Relaxed structures: Ni4SiGe3

A uniaxial stress strained Ni4SiGe3 along [010]. Positive strain is tensile. Indices refer to the conventional cell of the ordered crystal (Pm). The atoms and the rest of the lattice relaxed, so that the only stress is the imposed one.

Ni4SiGe3 (Pm), -2% uniaxial strain along [010], relaxed in r2SCAN (VASP):
{"group": "Pm", "cell": {"a": 5.332, "b": 3.327, "c": 5.806, "beta": 90.01}, "sites": [["Ge", "1a", 0.6907, 0, 0.0832], ["Ge", "1b", 0.313, 0.5, 0.9177], ["Ge", "1b", 0.8133, 0.5, 0.5778], ["Ni", "1a", 0.0078, 0, 0.805], ["Ni", "1a", 0.4999, 0, 0.6839], ["Ni", "1b", 0.0031, 0.5, 0.1979], ["Ni", "1b", 0.4846, 0.5, 0.3138], ["Si", "1a", 0.1875, 0, 0.4207]]}

Ni4SiGe3 (Pm), -2% uniaxial strain along [010], relaxed in PBEsol (VASP):
{"group": "Pm", "cell": {"a": 5.333, "b": 3.326, "c": 5.749, "beta": 90.04}, "sites": [["Ge", "1a", 0.6897, 0, 0.0857], ["Ge", "1b", 0.3143, 0.5, 0.9154], ["Ge", "1b", 0.8141, 0.5, 0.5798], ["Ni", "1a", 0.0091, 0, 0.8079], ["Ni", "1a", 0.5017, 0, 0.6817], ["Ni", "1b", 0.0017, 0.5, 0.195], ["Ni", "1b", 0.4828, 0.5, 0.3159], ["Si", "1a", 0.1866, 0, 0.4187]]}

Ni4SiGe3 (Pm), -1% uniaxial strain along [010], relaxed in r2SCAN (VASP):
{"group": "Pm", "cell": {"a": 5.31, "b": 3.361, "c": 5.783, "beta": 90.01}, "sites": [["Ge", "1a", 0.6905, 0, 0.0848], ["Ge", "1b", 0.3131, 0.5, 0.9161], ["Ge", "1b", 0.8134, 0.5, 0.5796], ["Ni", "1a", 0.0081, 0, 0.8049], ["Ni", "1a", 0.5003, 0, 0.6839], ["Ni", "1b", 0.0026, 0.5, 0.1979], ["Ni", "1b", 0.4846, 0.5, 0.3137], ["Si", "1a", 0.1874, 0, 0.4191]]}

Ni4SiGe3 (Pm), -1% uniaxial strain along [010], relaxed in PBEsol (VASP):
{"group": "Pm", "cell": {"a": 5.309, "b": 3.36, "c": 5.726, "beta": 90.04}, "sites": [["Ge", "1a", 0.6894, 0, 0.0875], ["Ge", "1b", 0.3144, 0.5, 0.9136], ["Ge", "1b", 0.8145, 0.5, 0.5817], ["Ni", "1a", 0.0094, 0, 0.8079], ["Ni", "1a", 0.5021, 0, 0.6817], ["Ni", "1b", 0.0011, 0.5, 0.195], ["Ni", "1b", 0.4827, 0.5, 0.3158], ["Si", "1a", 0.1864, 0, 0.4168]]}

Ni4SiGe3 (Pm), +1% uniaxial strain along [010], relaxed in r2SCAN (VASP):
{"group": "Pm", "cell": {"a": 5.27, "b": 3.429, "c": 5.743, "beta": 90.02}, "sites": [["Ge", "1a", 0.6906, 0, 0.0882], ["Ge", "1b", 0.3128, 0.5, 0.9128], ["Ge", "1b", 0.8134, 0.5, 0.5829], ["Ni", "1a", 0.0084, 0, 0.8043], ["Ni", "1a", 0.5009, 0, 0.6844], ["Ni", "1b", 0.0018, 0.5, 0.1985], ["Ni", "1b", 0.4846, 0.5, 0.3131], ["Si", "1a", 0.1876, 0, 0.4158]]}

Ni4SiGe3 (Pm), +1% uniaxial strain along [010], relaxed in PBEsol (VASP):
{"group": "Pm", "cell": {"a": 5.265, "b": 3.428, "c": 5.685, "beta": 90.05}, "sites": [["Ge", "1a", 0.6891, 0, 0.0911], ["Ge", "1b", 0.3145, 0.5, 0.91], ["Ge", "1b", 0.8148, 0.5, 0.5853], ["Ni", "1a", 0.0099, 0, 0.8075], ["Ni", "1a", 0.5029, 0, 0.682], ["Ni", "1b", 0, 0.5, 0.1953], ["Ni", "1b", 0.4825, 0.5, 0.3155], ["Si", "1a", 0.1863, 0, 0.4133]]}

Ni4SiGe3 (Pm), +2% uniaxial strain along [010], relaxed in r2SCAN (VASP):
{"group": "Pm", "cell": {"a": 5.247, "b": 3.463, "c": 5.725, "beta": 90.02}, "sites": [["Ge", "1a", 0.6905, 0, 0.0898], ["Ge", "1b", 0.3127, 0.5, 0.9111], ["Ge", "1b", 0.8134, 0.5, 0.5847], ["Ni", "1a", 0.0087, 0, 0.8039], ["Ni", "1a", 0.5012, 0, 0.6847], ["Ni", "1b", 0.0013, 0.5, 0.1988], ["Ni", "1b", 0.4845, 0.5, 0.3127], ["Si", "1a", 0.1876, 0, 0.4142]]}

Ni4SiGe3 (Pm), +2% uniaxial strain along [010], relaxed in PBEsol (VASP):
{"group": "Pm", "cell": {"a": 5.245, "b": 3.462, "c": 5.661, "beta": 90.05}, "sites": [["Ge", "1a", 0.6889, 0, 0.093], ["Ge", "1b", 0.3145, 0.5, 0.9081], ["Ge", "1b", 0.815, 0.5, 0.5873], ["Ni", "1a", 0.0103, 0, 0.8075], ["Ni", "1a", 0.5033, 0, 0.682], ["Ni", "1b", 0.4824, 0.5, 0.3153], ["Ni", "1b", 0.9995, 0.5, 0.1954], ["Si", "1a", 0.1862, 0, 0.4114]]}

Ni4SiGe3 (Pm), +2% uniaxial strain along [010], other dimensions held, relaxed in r2SCAN (VASP):
{"group": "Pm", "cell": {"a": 5.288, "b": 3.463, "c": 5.763, "beta": 90.02}, "sites": [["Ge", "1a", 0.6915, 0, 0.0888], ["Ge", "1b", 0.3118, 0.5, 0.9121], ["Ge", "1b", 0.8124, 0.5, 0.5836], ["Ni", "1a", 0.008, 0, 0.8031], ["Ni", "1a", 0.5003, 0, 0.6852], ["Ni", "1b", 0.0024, 0.5, 0.1997], ["Ni", "1b", 0.4851, 0.5, 0.3122], ["Si", "1a", 0.1886, 0, 0.4152]]}

Ni4SiGe3 (Pm), +2% uniaxial strain along [010], other dimensions held, relaxed in PBEsol (VASP):
{"group": "Pm", "cell": {"a": 5.286, "b": 3.462, "c": 5.707, "beta": 90.04}, "sites": [["Ge", "1a", 0.6901, 0, 0.0917], ["Ge", "1b", 0.3135, 0.5, 0.9094], ["Ge", "1b", 0.8138, 0.5, 0.5861], ["Ni", "1a", 0.0095, 0, 0.8064], ["Ni", "1a", 0.5023, 0, 0.6826], ["Ni", "1b", 0.0007, 0.5, 0.1965], ["Ni", "1b", 0.483, 0.5, 0.3147], ["Si", "1a", 0.1873, 0, 0.4127]]}
